Relaxed structures: Ca2MgPAs

In Ca2MgPAs, every P atom was replaced by Sb or Bi. Each began in the structure of Ca2MgPAs, and the atoms and the lattice relaxed within its symmetry.

Ca2MgPAs (Cmc21), relaxed in LDA (GPAW):
{"group": "Cmc2_1", "cell": {"a": 4.156, "b": 15.629, "c": 7.107}, "sites": [["As", "4a", 0, 0.4363, 0.2061], ["Ca", "4a", 0, 0.0377, 0.9987], ["Ca", "4a", 0, 0.2049, 0.65], ["Mg", "4a", 0, 0.401, 0.8396], ["P", "4a", 0, 0.1769, 0.249]]}

Ca2MgSbAs (Cmc21), relaxed in LDA (GPAW):
{"group": "Cmc2_1", "cell": {"a": 4.417, "b": 16.808, "c": 6.821}, "sites": [["As", "4a", 0, 0.4402, 0.2089], ["Ca", "4a", 0, 0.0208, 0.9906], ["Ca", "4a", 0, 0.1902, 0.7034], ["Mg", "4a", 0, 0.4021, 0.8291], ["Sb", "4a", 0, 0.1798, 0.2114]]}

Ca2MgBiAs (Cmc21), relaxed in LDA (GPAW):
{"group": "Cmc2_1", "cell": {"a": 4.448, "b": 17.022, "c": 6.876}, "sites": [["As", "4a", 0, 0.4411, 0.2088], ["Bi", "4a", 0, 0.1813, 0.2085], ["Ca", "4a", 0, 0.0204, 0.9913], ["Ca", "4a", 0, 0.1873, 0.7036], ["Mg", "4a", 0, 0.4036, 0.8312]]}
